Relaxed structures: NiB4O7

In NiB4O7, one B atom in 16 (site 2 of 2) was replaced by Al or Si. All runs used one cell of 48 atoms, in which the atoms and the lattice relaxed.

NiB4O7 (Cmcm), spin-polarized, relaxed in PBEsol:
{"group": "Cmcm", "cell": {"a": 10.845, "b": 6.313, "c": 5.176}, "sites": [["B", "8e", 0.2007, 0, 0], ["B", "8g", 0.1156, 0.3193, 0.75], ["Ni", "4c", 0, 0.238, 0.25], ["O", "4c", 0, 0.4391, 0.75], ["O", "8g", 0.2232, 0.4787, 0.75], ["O", "16h", 0.1254, 0.188, 0.5223]]}

Al substituting for B (site 2 of 2) in NiB4O7 (Cmcm), 1 in 16, spin-polarized, relaxed in PBEsol:
48
Lattice="-0.0196 -6.3595 0 -5.4995 3.1631 -5.1962 5.5191 3.1964 -5.1962" pbc="T T T"
Ni 0.015 1.519 -9.093
O 0.034 3.556 -9.093
B -1.235 4.294 -9.093
B 1.291 4.333 -9.093
O -1.34 -1.237 -7.898
O 1.368 -1.197 -7.91
B -2.131 -0.04 -7.785
B 2.174 -0.001 -7.789
O -1.349 1.179 -7.66
O 1.359 1.193 -7.645
Ni -0.017 -1.513 -6.511
O -3.028 -0.137 -6.497
O 3.073 -0.11 -6.528
B -1.252 2.022 -6.479
B 1.286 2.057 -6.489
O 0.012 2.793 -6.49
O -2.426 3.053 -6.463
O 2.491 3.06 -6.494
O -4.16 -2.004 -5.345
O 4.151 -1.984 -5.33
O -1.365 1.165 -5.312
O 1.448 1.299 -5.283
O 1.347 -1.026 -5.212
B -2.209 -0.012 -5.196
B 2.227 0.082 -5.239
B -3.325 3.162 -5.202
B 3.389 3.156 -5.205
O -1.424 -1.221 -5.071
O -4.132 1.966 -5.081
O 4.179 1.959 -5.093
O 2.617 -3.116 -3.897
O -2.587 -3.037 -3.897
O -0.263 -2.955 -3.897
B -1.41 -2.088 -3.897
Al 1.209 -2.095 -3.897
O -3.045 0.14 -3.897
O 3.066 0.153 -3.897
Ni -0.009 1.423 -3.897
O -1.424 -1.221 -2.723
O 1.347 -1.026 -2.582
B -2.209 -0.012 -2.599
B 2.227 0.082 -2.555
O -1.365 1.165 -2.483
O 1.448 1.299 -2.512
B -1.272 -4.337 -1.316
B 1.266 -4.302 -1.305
O -0.008 -3.566 -1.304
Ni -0.017 -1.513 -1.284

Al substituting for B (site 2 of 2) in NiB4O7 (Cmcm), 1 in 16, spin-polarized, relaxed in r2SCAN:
48
Lattice="-0.0143 -6.3852 0 -5.5033 3.1805 -5.2039 5.5176 3.2048 -5.2039" pbc="T T T"
Ni 0.012 1.544 -9.107
O 0.029 3.598 -9.107
B -1.241 4.329 -9.107
B 1.291 4.365 -9.107
O -1.345 -1.227 -7.914
O 1.379 -1.195 -7.925
B -2.138 -0.039 -7.798
B 2.182 -0.002 -7.803
O -1.362 1.179 -7.67
O 1.365 1.187 -7.655
Ni -0.017 -1.534 -6.523
O -3.035 -0.144 -6.506
O 3.08 -0.117 -6.537
B -1.257 2.017 -6.489
B 1.284 2.046 -6.5
O 0.011 2.779 -6.501
O -2.423 3.063 -6.472
O 2.482 3.061 -6.504
O -4.152 -2.018 -5.354
O 4.142 -2.002 -5.34
B 2.23 0.077 -5.25
O -1.375 1.165 -5.323
O 1.449 1.288 -5.297
O 1.358 -1.032 -5.218
B -2.216 -0.011 -5.204
B -3.321 3.178 -5.207
B 3.38 3.166 -5.212
O -1.428 -1.214 -5.076
O -4.124 1.986 -5.084
O 4.172 1.977 -5.096
O 2.608 -3.127 -3.903
O -2.575 -3.038 -3.903
O -0.25 -2.933 -3.903
B -1.405 -2.079 -3.903
Al 1.224 -2.089 -3.903
O -3.053 0.148 -3.903
O 3.071 0.161 -3.903
Ni -0.012 1.447 -3.903
O -1.428 -1.214 -2.73
O 1.358 -1.032 -2.588
B -2.216 -0.011 -2.602
B 2.23 0.077 -2.556
O -1.375 1.165 -2.483
O 1.449 1.288 -2.509
B -1.272 -4.368 -1.317
B 1.27 -4.339 -1.306
O -0.004 -3.607 -1.305
Ni -0.017 -1.534 -1.283

Si substituting for B (site 2 of 2) in NiB4O7 (Cmcm), 1 in 16, spin-polarized, relaxed in PBEsol:
48
Lattice="-0.0001 -6.4162 0 -5.4733 3.2081 -5.2009 5.4735 3.2081 -5.2009" pbc="T T T"
Ni 0.003 1.514 -9.102
O 0.013 3.636 -9.102
B -1.234 4.374 -9.102
B 1.266 4.391 -9.102
O -1.363 -1.216 -7.915
O 1.381 -1.199 -7.918
B 2.174 -0.002 -7.8
B -2.139 -0.031 -7.745
O -1.379 1.184 -7.671
O 1.362 1.186 -7.666
Ni -0.023 -1.508 -6.533
O -3.026 -0.145 -6.499
O 3.059 -0.126 -6.516
B -1.249 2.022 -6.486
B 1.258 2.03 -6.503
O 0.005 2.77 -6.489
O -2.415 3.082 -6.486
O 2.447 3.063 -6.503
O -4.111 -2.022 -5.336
O 4.094 -2.024 -5.331
O -1.382 1.187 -5.315
O 1.425 1.24 -5.305
B 3.334 3.177 -5.257
O 1.384 -1.106 -5.176
B -2.207 0.007 -5.192
B 2.251 0.077 -5.24
B -3.3 3.206 -5.202
O -1.408 -1.197 -5.077
O -4.092 2.009 -5.085
O 4.11 1.992 -5.088
O 2.504 -3.128 -3.901
O -2.502 -3.045 -3.901
O -0.155 -2.86 -3.901
Si 1.239 -2.069 -3.901
B -1.384 -2.03 -3.901
O 3.057 0.149 -3.901
O -3.041 0.153 -3.901
Ni -0.006 1.402 -3.901
O -1.408 -1.197 -2.724
O 1.384 -1.106 -2.625
B -2.207 0.007 -2.61
B 2.251 0.077 -2.561
O -1.382 1.187 -2.487
O 1.425 1.24 -2.496
B -1.249 -4.394 -1.315
B 1.258 -4.387 -1.298
O 0.005 -3.646 -1.312
Ni -0.023 -1.508 -1.268

Si substituting for B (site 2 of 2) in NiB4O7 (Cmcm), 1 in 16, spin-polarized, relaxed in r2SCAN:
48
Lattice="0.0039 -6.4387 0 -5.4818 3.2227 -5.2082 5.4779 3.216 -5.2082" pbc="T T T"
Ni 0.001 1.543 -9.114
O 0.008 3.678 -9.114
B -1.243 4.408 -9.114
B 1.268 4.422 -9.114
O -1.372 -1.207 -7.929
O 1.394 -1.195 -7.932
B -2.148 -0.03 -7.753
B 2.183 -0.002 -7.813
O -1.392 1.183 -7.678
O 1.372 1.182 -7.675
Ni -0.022 -1.528 -6.541
O -3.035 -0.151 -6.509
O 3.068 -0.133 -6.524
B -1.255 2.016 -6.494
B 1.259 2.018 -6.512
O 0.005 2.752 -6.499
O -2.413 3.09 -6.496
O 2.443 3.065 -6.511
O -4.106 -2.034 -5.345
O 4.09 -2.04 -5.342
B 2.258 0.072 -5.25
O -1.397 1.187 -5.326
O 1.431 1.229 -5.319
B 3.33 3.186 -5.267
O 1.4 -1.112 -5.176
B -2.218 0.009 -5.199
B -3.298 3.221 -5.208
O -1.417 -1.19 -5.08
O -4.087 2.028 -5.088
O 4.106 2.009 -5.091
O 2.496 -3.135 -3.906
O -2.495 -3.045 -3.906
O -0.146 -2.835 -3.906
Si 1.253 -2.068 -3.906
B -1.385 -2.02 -3.906
O -3.053 0.161 -3.906
O 3.066 0.158 -3.906
Ni -0.01 1.411 -3.906
O -1.417 -1.19 -2.732
O 1.4 -1.112 -2.636
B -2.218 0.009 -2.613
B 2.258 0.072 -2.562
O -1.397 1.187 -2.487
O 1.431 1.229 -2.493
B -1.251 -4.423 -1.318
B 1.263 -4.421 -1.3
O 0.008 -3.687 -1.313
Ni -0.022 -1.528 -1.271
